Relaxed structures: BiSbTe3

Sheets with different numbers of (001) layers were taken from layered BiSbTe3, stacked as in the bulk. Indices refer to the conventional cell of the ordered crystal (P2/m). On the hexagonal axes of the simpler crystal in which Sb and Bi aren't told apart, (001) is of the type {0001}. Each sheet stands free in vacuum, and its atoms and in-plane lattice relaxed.

A sheet of BiSbTe3 (P2/m), 2 layers, relaxed in PBE+D3(BJ) (GPAW):
20
Lattice="7.4628 0 0 0 4.2965 0 0 0 30.6072" pbc="T T F"
Te 2.576 0 6.508
Te 6.13 2.148 6.566
Bi 1.248 2.148 8.224
Sb 4.959 0 8.282
Te 7.46 0 10.262
Te 3.718 2.148 10.259
Sb 2.492 0 12.234
Bi 6.199 2.148 12.282
Te 4.892 0 14.032
Te 1.297 2.148 13.952
Te 0.051 0 16.575
Te 3.645 2.148 16.656
Bi 6.206 2.148 18.325
Sb 2.451 0 18.374
Te 4.945 0 20.345
Te 1.225 2.148 20.348
Sb 7.446 0 22.325
Bi 3.695 2.148 22.383
Te 6.275 2.148 24.041
Te 2.367 0 24.1
